Relaxed structures: Mg4TiSiO8

The amount of F in Mg4TiSiO8 was varied, by putting it in place of one O atom (site 1 of 4) in cells of 42, 28 and 14 atoms. In each cell the atoms and the lattice relaxed.

F substituting for O (site 1 of 4) in Mg4TiSiO8 (P3m1), 4.17% F, spin-polarized, relaxed in PBEsol (VASP):
{"group": "R3", "cell": {"a": 10.345, "c": 14.87}, "sites": [["F", "3a", 0, 0, 0.1099], ["Mg", "9b", 0.0001, 0.6692, 0.9927], ["Mg", "9b", 0.0016, 0.1694, 0.501], ["Mg", "9b", 0.1599, 0.4926, 0.8399], ["Mg", "9b", 0.1668, 0.4991, 0.4999], ["O", "3a", 0, 0, 0.4374], ["O", "3a", 0, 0, 0.7666], ["O", "9b", 0.0007, 0.474, 0.0725], ["O", "9b", 0.0011, 0.8441, 0.9171], ["O", "9b", 0.0036, 0.3344, 0.5803], ["O", "9b", 0.0063, 0.4834, 0.7401], ["O", "9b", 0.1507, 0.3406, 0.7401], ["O", "9b", 0.155, 0.1549, 0.2534], ["O", "9b", 0.1563, 0.1558, 0.5879], ["Si", "9b", 0.0048, 0.3377, 0.6908], ["Ti", "3a", 0, 0, 0.3153], ["Ti", "3a", 0, 0, 0.6453], ["Ti", "3a", 0, 0, 0.9779]]}

F substituting for O (site 1 of 4) in Mg4TiSiO8 (P3m1), 6.25% F, spin-polarized, relaxed in PBEsol (VASP):
28
Lattice="5.9772 0 0 -2.9886 5.1764 0 0 0 9.935" pbc="T T T"
Si 2.989 1.725 0.357
O 1.696 0.979 1.111
O 4.282 0.979 1.111
O 2.989 3.219 1.111
F 0 3.451 1.627
Mg 2.989 0.064 2.565
Mg 1.55 2.556 2.565
Mg 4.427 2.556 2.565
O 2.989 1.725 3.695
O 0 1.846 3.753
O -1.39 4.253 3.753
O 1.39 4.253 3.753
Ti 0 3.451 4.685
Mg 0 0 4.884
Si 2.989 1.725 5.342
O 1.688 0.975 6.044
O 4.289 0.975 6.044
O 2.989 3.227 6.044
O 0 3.451 6.491
Mg 2.989 0.014 7.467
Mg 1.507 2.581 7.467
Mg 4.471 2.581 7.467
O 2.989 1.725 8.65
O 0 1.825 8.718
O -1.408 4.264 8.718
O 1.408 4.264 8.718
Ti 0 3.451 9.597
Mg 0 0 9.754

F substituting for O (site 1 of 4) in Mg4TiSiO8 (P3m1), 12.5% F, spin-polarized, relaxed in PBEsol (VASP):
14
Lattice="0 0 -5.012 2.9888 -5.1768 0 -2.9888 -5.1768 0" pbc="T T T"
Si 0 -3.451 -4.625
O -1.297 -4.2 -3.899
O 1.297 -4.2 -3.899
O 0 -1.954 -3.899
F 0 -6.902 -3.373
Mg 0 -5.116 -2.418
Mg -1.442 -2.619 -2.418
Mg 1.442 -2.619 -2.418
O 0 -8.527 -1.275
O -1.407 -6.09 -1.275
O 1.407 -6.09 -1.275
O 0 -3.451 -1.261
Ti 0 -6.902 -0.319
Mg 0 0 -0.224
